Relaxed structures: AgCl

In AgCl, every Ag atom was replaced by Li or Cu. Each began in the structure of AgCl, and the atoms and the lattice relaxed within its symmetry.

CuCl (P63mc), relaxed in PBEsol (Quantum ESPRESSO) (doubtful):
{"group": "P6_3mc", "cell": {"a": 3.709, "c": 6.18}, "sites": [["Cl", "2b", "1/3", "2/3", 0.3717], ["Cu", "2b", "1/3", "2/3", 0.0043]]}
